Computed properties of Rb3LuBr4Cl2 (P-1)

Rb3LuBr4Cl2 was modelled from Rb3LaCl6 (R-3) by replacing La by Lu, then replacing 66.7% of the Cl by Br in an ordered pattern.

How was it computed?
The geometry is from r2SCAN (our DFT code, 500 eV cutoff) under symmetry constraints. Values from the hybrid HSE06 (VASP) and PBEsol (our DFT code) follow a separate relaxation.

Computing times, on virtual CPUs of a shared AMD EPYC server
Method | k-points | One run
r2SCAN (our DFT code) | 4×4×4 | 1.7 min on 1 CPU
PBEsol (our DFT code) | 4×4×4 | 50 s on 1 CPU
r2SCAN+D4 (our DFT code) | 4×4×4 | 64 s on 1 CPU
MS1 (VASP) | 4×4×4 | not given
HISS (our DFT code) | 2×2×2 | 70 s on 1 CPU
HSE06 (VASP) | 2×2×2 | not given
One run is the wall time to compute the 10-atom cell from scratch, at fixed geometry with those k-points, plus any analysis of its bands, orbitals and charges, which differs between methods. Semilocal runs correct the energies, forces and stresses of HISS (our DFT code) and HSE06 (VASP) for a coarse k-mesh, and a single run's time leaves them out.

The formation energy's elemental references include the Br2 molecule. The HSE06 k-mesh is coarse, which can put its gap about 0.05 eV off.

Where are the atoms?
The crystal is triclinic (P-1). Its primitive cell in POSCAR format:
Rb3LuBr4Cl2
1.0
3.6142 2.448 6.0422
-4.5552 2.564 6.5978
-0.3701 -4.857 6.262
Br Cl Rb Lu
4 2 3 1
Direct
0.5993 0.8276 0.2925
0.4007 0.1724 0.7075
0.2532 0.64 0.8097
0.7468 0.36 0.1903
0.8205 0.3413 0.6406
0.1795 0.6587 0.3594
0 0 0
0.24 0.2875 0.2692
0.76 0.7125 0.7308
0.5 0.5 0.5

What does the calculation predict?
Property | Method and value
Band gap (eV) | r2SCAN gives 5.15, HSE06 gives 5.62, PBEsol gives 4.47
Formation energy (eV/atom) | r2SCAN gives −2.265, HSE06 gives −2.119, PBEsol gives −2.022
Volume per atom (Å³) | r2SCAN gives 37.71, HSE06 gives 38.96, PBEsol gives 36.74
Mean static permittivity | r2SCAN gives 6.0, PBEsol gives 6.5

In r2SCAN the gap is indirect; the valence edge is mainly Br p. LDA in the program GPAW disagrees on the volume per atom, giving 33.45 Å³.

What is known of its stability?
At 0 K, r2SCAN finds no imaginary vibration at the zone centre, though the machine-learned potential PET-OMat-S+D3(BJ) finds a vibration that is very soft or unstable. Its r2SCAN energy of mixing from Rb3LuCl6 and Rb3LuBr6 in the R-3 structure is −8 meV/atom.